Relaxed structures: Cs2PtCl4

In Cs2PtCl4, every Cs atom was replaced by K or Rb. Each began in the structure of Cs2PtCl4, and the atoms and the lattice relaxed within its symmetry.

Cs2PtCl4 (P4/mmm), relaxed in PBEsol (Quantum ESPRESSO):
{"group": "P4/mmm", "cell": {"a": 7.293, "c": 4.677}, "sites": [["Cl", "4j", 0.2227, 0.2227, 0], ["Cs", "2e", 0, 0.5, 0.5], ["Pt", "1a", 0, 0, 0]]}

Cs2PtCl4 (P4/mmm), relaxed in revPBE (GPAW):
{"group": "P4/mmm", "cell": {"a": 7.746, "c": 4.973}, "sites": [["Cl", "4j", 0.2141, 0.2141, 0], ["Cs", "2e", 0, 0.5, 0.5], ["Pt", "1a", 0, 0, 0]]}

Cs2PtCl4 (P4/mmm), relaxed in PBE (CP2K):
{"group": "P4/mmm", "cell": {"a": 7.546, "c": 4.885}, "sites": [["Cl", "4j", 0.2191, 0.2191, 0], ["Cs", "2e", 0, 0.5, 0.5], ["Pt", "1a", 0, 0, 0]]}

K2PtCl4 (P4/mmm), relaxed in PBEsol (Quantum ESPRESSO):
{"group": "P4/mmm", "cell": {"a": 6.933, "c": 4.109}, "sites": [["Cl", "4j", 0.234, 0.234, 0], ["K", "2e", 0, 0.5, 0.5], ["Pt", "1a", 0, 0, 0]]}

Rb2PtCl4 (P4/mmm), relaxed in revPBE (GPAW):
{"group": "P4/mmm", "cell": {"a": 7.494, "c": 4.665}, "sites": [["Cl", "4j", 0.2211, 0.2211, 0], ["Pt", "1a", 0, 0, 0], ["Rb", "2e", 0, 0.5, 0.5]]}

Rb2PtCl4 (P4/mmm), relaxed in PBE (CP2K):
{"group": "P4/mmm", "cell": {"a": 7.296, "c": 4.557}, "sites": [["Cl", "4j", 0.2265, 0.2265, 0], ["Pt", "1a", 0, 0, 0], ["Rb", "2e", 0, 0.5, 0.5]]}

Rb2PtCl4 (P4/mmm), held on the lattice of Cs2PtCl4, relaxed in PBEsol (Quantum ESPRESSO):
{"group": "P4/mmm", "cell": {"a": 7.292, "c": 4.678}, "sites": [["Cl", "4j", 0.2229, 0.2229, 0], ["Pt", "1a", 0, 0, 0], ["Rb", "2e", 0, 0.5, 0.5]]}

Rb2PtCl4 (P4/mmm), held on the lattice of Cs2PtCl4, relaxed in r2SCAN (VASP):
{"group": "P4/mmm", "cell": {"a": 7.398, "c": 4.753}, "sites": [["Cl", "4j", 0.2218, 0.2218, 0], ["Pt", "1a", 0, 0, 0], ["Rb", "2e", 0, 0.5, 0.5]]}

Rb2PtCl4 (P4/mmm), held on the lattice of Cs2PtCl4, relaxed in PBE (CP2K):
{"group": "P4/mmm", "cell": {"a": 7.548, "c": 4.885}, "sites": [["Cl", "4j", 0.2193, 0.2193, 0], ["Pt", "1a", 0, 0, 0], ["Rb", "2e", 0, 0.5, 0.5]]}
